Computed properties of Hf2Zr2V3Fe3W2 (R3m)

This crystal was derived from Zr2V3W (R-3m) by making a 2 + 2 superlattice of V and Fe (0001) planes ({111} on the underlying cubic axes), then replacing 50% of the Zr by Hf in an ordered pattern.

Our DFT code relaxed the cell in r2SCAN, with our DFT code's soft PAW datasets, plane waves to 500 eV, Gaussian smearing of 0.1 eV. A copy was also relaxed with PBEsol (our DFT code).

Computing times, on virtual CPUs of a shared AMD EPYC server
Method | k-points | One run
r2SCAN (our DFT code) | 7×7×7 | 2.7 min on 16 CPUs
r2SCAN (VASP) | 7×7×7 | not given
PBEsol (our DFT code) | 7×7×7 | 1.8 min on 16 CPUs
r2SCAN (our DFT code, second run) | 7×7×7 | 3.7 min on 6 CPUs
One run is the wall time to compute the 24-atom cell from scratch, at fixed geometry with those k-points, plus any analysis of its bands, orbitals and charges, which differs between methods.

r2SCAN tends to overstate a metal's moments. Bulk Hf2Zr2V3Fe3W2 was computed with parallel spins. At its relaxed geometry under PBEsol, the lower of two antiparallel starts ends within 15 meV per magnetic atom, so the true order is left open. That test may not hold for r2SCAN, which finds much larger moments.

Property | r2SCAN | PBEsol
Formation energy (eV/atom) | −0.073 | −0.154
Spin moment per atom (μB) | 0.35 | 0.19
Volume per atom (Å³) | 16.19 | 15.44

It has no band gap in r2SCAN.

At 0 K, the machine-learned potential MACE-MPA-0 finds no imaginary vibration at the zone centre.

data_Hf2Zr2V3Fe3W2
_symmetry_space_group_name_H-M 'R3m'
_symmetry_Int_Tables_number 160
_cell_length_a 5.148
_cell_length_b 5.148
_cell_length_c 50.815
_cell_angle_alpha 90
_cell_angle_beta 90
_cell_angle_gamma 120
loop_
_atom_site_label
_atom_site_fract_x
_atom_site_fract_y
_atom_site_fract_z
Fe1 0.3328 0.1664 0.2908
Fe2 0.1667 0.3334 0.2092
V1 0.0011 0.5005 0.1262
V2 0.3325 0.1662 0.0405
Zr1 0 0 0.6538
Zr2 0 0 0.907
Zr3 0 0 0.1585
Zr4 0 0 0.4058
Hf1 0 0 0.5929
Hf2 0 0 0.846
Hf3 0 0 0.0941
Hf4 0 0 0.3416
W1 0 0 0.9988
W2 0 0 0.2501
W3 0 0 0.5013
W4 0 0 0.7501